Computed properties of MnPdNiGa (I-4m2)

The starting structure is a calculated one from the Alexandria database (agm005185429).

Method
Structure relaxed by r2SCAN in our DFT code. Also run on that structure: the hybrid HSE06 (our DFT code). Relaxed separately: PBEsol (our DFT code).

Computing times, on virtual CPUs of a shared AMD EPYC server
Method | k-points | One run
r2SCAN (our DFT code) | 13×13×13 | 2.5 min on 1 CPU
r2SCAN (VASP) | 13×13×13 | not given
PBEsol (our DFT code) | 13×13×13 | 77 s on 1 CPU
r2SCAN+SOC (VASP) | 13×13×13 | not given
MGGAC (VASP) | 13×13×13 | not given
r2SCAN+rVV10 (our DFT code) | 13×13×13 | 81 s on 1 CPU
HSE06 (our DFT code) | 12×12×12 | 72 s on 16 CPUs
HISS (our DFT code) | 12×12×12 | 69 s on 16 CPUs
PBEsol+DMFT (w2dynamics) | 10×10×10 | not given
One run is the wall time to compute the 4-atom cell from scratch, at fixed geometry with those k-points, plus any analysis of its bands, orbitals and charges, which differs between methods. DMFT's k-points and times are for primitive cells, which can have fewer atoms, and one run covers its bands and all the iterations of its loop.

r2SCAN tends to overstate a metal's moments. The formation energy's elemental references include antiferromagnetic fcc Mn. HSE06 tends to make a metal's bands too wide and its moments too large, so a GGA is often nearer to measurement. The density of states is a broadened average over interpolated bands, and can be 20% or more from the value at the Fermi level itself. Bulk MnPdNiGa was computed with parallel spins. At its relaxed geometry under PBEsol, one antiparallel start ends about 40 meV per magnetic atom higher, and no other order was tried.

Structure
The crystal is tetragonal (I-4m2). Its primitive cell in JSON:
{"lattice_angstrom": [[-1.9619, 1.9619, 3.4627], [1.9619, -1.9619, 3.4627], [1.9619, 1.9619, -3.4627]], "species": ["Mn", "Ni", "Ga", "Pd"], "fractional": [[0.0, 0.0, 0.0], [0.25, 0.75, 0.5], [0.5, 0.5, 0.0], [0.75, 0.25, 0.5]]}

Properties
Formation energy (eV/atom): r2SCAN gives −0.457, PBEsol gives −0.333
Spin moment per atom (μB): r2SCAN gives 1.13, HSE06 gives 1.21, PBEsol gives 1.01
Volume per atom (Å³): r2SCAN gives 13.33, PBEsol gives 12.88
Bulk modulus (GPa): PBEsol gives 175
Density of states at E_F (states/eV per atom): r2SCAN gives 0.39, HSE06 gives 0.27, PBEsol gives 0.34
Shear modulus (GPa): PBEsol gives 63

It has no band gap in r2SCAN. It has none in HSE06 or HISS either. Dynamical mean-field theory (PBEsol+DMFT in w2dynamics; U = 6 eV and J = 0.76 eV on Mn d; U = 8.5 eV and J = 0.93 eV on Ni d; U = 5.1 eV and J = 0.7 eV on Pd d) describes the paramagnet at 600 K. Such results depend on U and J. The paramagnet is a bad metal, in which d electrons of Mn scatter too strongly to form quasiparticles, so it has no mass enhancement. It has unscreened d moments of up to 3.7 μB.

Stability
At 0 K, PBEsol finds no imaginary vibration at the zone centre.